Cubic Mn3Pd2BiSb from first principles

The starting structure is that of Pd5SbAs (Fd-3m), with the Pd on one of its sites replaced by Mn, As replaced by Sb, and Sb replaced by Bi.

VASP relaxed the atoms and the lattice in PBE, with PBE PAW potentials (Mn_pv, Pd, Sb, Bi), a 520 eV cutoff, Gaussian smearing of 0.1 eV and 4×4×4 k-points along the computed cell's own vectors. The spins are collinear and spin–orbit coupling is left out, so no moment has an orbital part. An atom's moment is the part within a sphere round it, so the atoms' moments needn't add up to the cell's. In a test, such moments on V to Ni lay typically 0.2 to 0.4 μB from measured ordered moments. In a test, a search of spin orders like the one below ended with antiparallel spins for three in four known antiferromagnets, and with parallel ones for seven in eight ferromagnets.

Computing times, on virtual CPUs of a shared Intel Xeon server
Method | k-points | Work | Runs | Total CPU time
PBE (VASP) | 4×4×4 | 1 cell of 28 atoms, relaxed | 12 | 9.1 h
A total includes any relaxation, mostly from another method's geometry, and further runs for band edges, spin states, other properties or references, whose cells and meshes can differ.

A machine-learned potential finds that the relaxed structure, once disturbed, distorts and gains about 47 meV per atom or more. The PBE formation energy is against the pure elements, each relaxed by the same method, and has no fitted corrections. In a test on known compounds, such values lay typically 0.05 eV per atom from measured enthalpies, and over 0.18 in one case of ten.

The crystal is cubic (Fd-3m). Its 28-atom cell in fractional coordinates:
a, b, c = 9.023, 9.023, 9.023 Å; α, β, γ = 60°, 60°, 60°
Mn 0.2557 0.7443 0.2557
Mn 0.5057 0.9943 0.9943
Mn 0.9943 0.5057 0.5057
Mn 0.5057 0.9943 0.5057
Mn 0.9943 0.9943 0.5057
Mn 0.5057 0.5057 0.9943
Mn 0.2557 0.2557 0.7443
Mn 0.7443 0.2557 0.2557
Mn 0.2557 0.7443 0.7443
Mn 0.7443 0.7443 0.2557
Mn 0.9943 0.5057 0.9943
Mn 0.7443 0.2557 0.7443
Pd 0.3755 0.3755 0.3755
Pd 0.3766 0.8745 0.8745
Pd 0.8745 0.3766 0.8745
Pd 0.8745 0.8745 0.3766
Pd 0.3755 0.8734 0.3755
Pd 0.3755 0.3755 0.8734
Pd 0.8734 0.3755 0.3755
Pd 0.8745 0.8745 0.8745
Sb 0.625 0.625 0.625
Sb 0.125 0.625 0.625
Sb 0.625 0.125 0.625
Sb 0.625 0.625 0.125
Bi 0.125 0.125 0.125
Bi 0.625 0.125 0.125
Bi 0.125 0.625 0.125
Bi 0.125 0.125 0.625

Spin moments in μB, in the same order of atoms:
PBE: 3.51 −3.51 −3.51 −3.51 −3.51 −3.51 3.51 3.51 3.51 3.51 −3.51 3.51 0.03 −0.03 −0.03 −0.03 0.03 0.03 0.03 −0.03 0.00 0.00 0.00 0.00 0.00 0.00 0.00 0.00

Net spin moment of the 28-atom cell: PBE gives 0.00 μB
Formation energy: PBE gives 0.058 eV/atom
Volume: PBE gives 18.55 Å³ per atom

In PBE the state given has antiparallel spins that cancel, and no gap or one of under 0.1 eV. Its spins started with sizes of 4 μB on Mn. The crystal was first relaxed from a start with parallel spins, and two other patterns of signs were then tried at that geometry. The lower lay 46 meV per atom of Mn below the first state, so it was relaxed in its turn and is the one given. The first had parallel spins, with a net moment of 45.23 μB for this cell. An order that wasn't tried may lie lower. The relaxation kept the symmetry of the atoms and their starting spins. Any distortions of under 0.02 Å were then averaged out.

As the formation energy is positive, the crystal is unstable against its elements in this method.